Relaxed structures: TiAg

In TiAg, one Ag atom in 16 was replaced by Fe or Co. All runs used one cell of 32 atoms, in which the atoms and the lattice relaxed.

Fe substituting for Ag in TiAg (P4/nmm), 1 in 16, spin-polarized, relaxed in r2SCAN:
{"group": "I4mm", "cell": {"a": 8.174, "c": 16.302}, "sites": [["Ag", "2a", 0, 0, 0.6883], ["Ag", "4b", 0, 0.5, 0.1887], ["Ag", "8c", 0.2477, 0.2477, 0.188], ["Ag", "8d", 0, 0.2463, 0.0635], ["Ag", "8d", 0, 0.2505, 0.5611], ["Fe", "2a", 0, 0, 0.1983], ["Ti", "2a", 0, 0, 0.4318], ["Ti", "2a", 0, 0, 0.9327], ["Ti", "4b", 0, 0.5, 0.4324], ["Ti", "8c", 0.2494, 0.2494, 0.9327], ["Ti", "8d", 0, 0.2472, 0.3147], ["Ti", "8d", 0, 0.2498, 0.8168]]}

Fe substituting for Ag in TiAg (P4/nmm), 1 in 16, spin-polarized, relaxed in PBEsol:
{"group": "I4mm", "cell": {"a": 8.104, "c": 16.068}, "sites": [["Ag", "2a", 0, 0, 0.6874], ["Ag", "4b", 0, 0.5, 0.1871], ["Ag", "8c", 0.247, 0.247, 0.1871], ["Ag", "8d", 0, 0.2457, 0.0634], ["Ag", "8d", 0, 0.2495, 0.5602], ["Fe", "2a", 0, 0, 0.2272], ["Ti", "2a", 0, 0, 0.427], ["Ti", "2a", 0, 0, 0.9331], ["Ti", "4b", 0, 0.5, 0.4331], ["Ti", "8c", 0.2494, 0.2494, 0.9326], ["Ti", "8d", 0, 0.249, 0.8161], ["Ti", "8d", 0, 0.2492, 0.3118]]}

Fe substituting for Ag in TiAg (P4/nmm), 1 in 16, spin-polarized, relaxed in HSE06 (doubtful):
{"group": "I4mm", "cell": {"a": 8.197, "c": 16.347}, "sites": [["Ag", "2a", 0, 0, 0.6885], ["Ag", "4b", 0, 0.5, 0.1892], ["Ag", "8c", 0.2488, 0.2488, 0.1888], ["Ag", "8d", 0, 0.2472, 0.0626], ["Ag", "8d", 0, 0.2507, 0.5604], ["Fe", "2a", 0, 0, 0.1949], ["Ti", "2a", 0, 0, 0.4308], ["Ti", "2a", 0, 0, 0.9315], ["Ti", "4b", 0, 0.5, 0.4307], ["Ti", "8c", 0.2497, 0.2497, 0.9313], ["Ti", "8d", 0, 0.2484, 0.3171], ["Ti", "8d", 0, 0.2497, 0.8183]]}

Co substituting for Ag in TiAg (P4/nmm), 1 in 16, relaxed in r2SCAN:
{"group": "I4mm", "cell": {"a": 8.157, "c": 16.374}, "sites": [["Ag", "2a", 0, 0, 0.6873], ["Ag", "4b", 0, 0.5, 0.1869], ["Ag", "8c", 0.2451, 0.2451, 0.187], ["Ag", "8d", 0, 0.2457, 0.0625], ["Ag", "8d", 0, 0.2496, 0.5602], ["Co", "2a", 0, 0, 0.2343], ["Ti", "2a", 0, 0, 0.4275], ["Ti", "2a", 0, 0, 0.9315], ["Ti", "4b", 0, 0.5, 0.4326], ["Ti", "8c", 0.2495, 0.2495, 0.9315], ["Ti", "8d", 0, 0.2492, 0.816], ["Ti", "8d", 0, 0.2497, 0.313]]}

Co substituting for Ag in TiAg (P4/nmm), 1 in 16, relaxed in PBEsol:
{"group": "I4mm", "cell": {"a": 8.097, "c": 16.099}, "sites": [["Ag", "2a", 0, 0, 0.6872], ["Ag", "4b", 0, 0.5, 0.1867], ["Ag", "8c", 0.2458, 0.2458, 0.1871], ["Ag", "8d", 0, 0.2455, 0.0628], ["Ag", "8d", 0, 0.2494, 0.5603], ["Co", "2a", 0, 0, 0.2315], ["Ti", "2a", 0, 0, 0.4277], ["Ti", "2a", 0, 0, 0.9323], ["Ti", "4b", 0, 0.5, 0.4331], ["Ti", "8c", 0.2497, 0.2497, 0.9321], ["Ti", "8d", 0, 0.2491, 0.8156], ["Ti", "8d", 0, 0.2504, 0.3126]]}

Co substituting for Ag in TiAg (P4/nmm), 1 in 16, relaxed in HSE06:
{"group": "I4mm", "cell": {"a": 8.158, "c": 16.526}, "sites": [["Ag", "2a", 0, 0, 0.6879], ["Ag", "4b", 0, 0.5, 0.1877], ["Ag", "8c", 0.2443, 0.2443, 0.1874], ["Ag", "8d", 0, 0.2457, 0.0617], ["Ag", "8d", 0, 0.25, 0.5598], ["Co", "2a", 0, 0, 0.238], ["Ti", "2a", 0, 0, 0.4269], ["Ti", "2a", 0, 0, 0.929], ["Ti", "4b", 0, 0.5, 0.431], ["Ti", "8c", 0.2492, 0.2492, 0.9297], ["Ti", "8d", 0, 0.2481, 0.3144], ["Ti", "8d", 0, 0.2499, 0.8172]]}
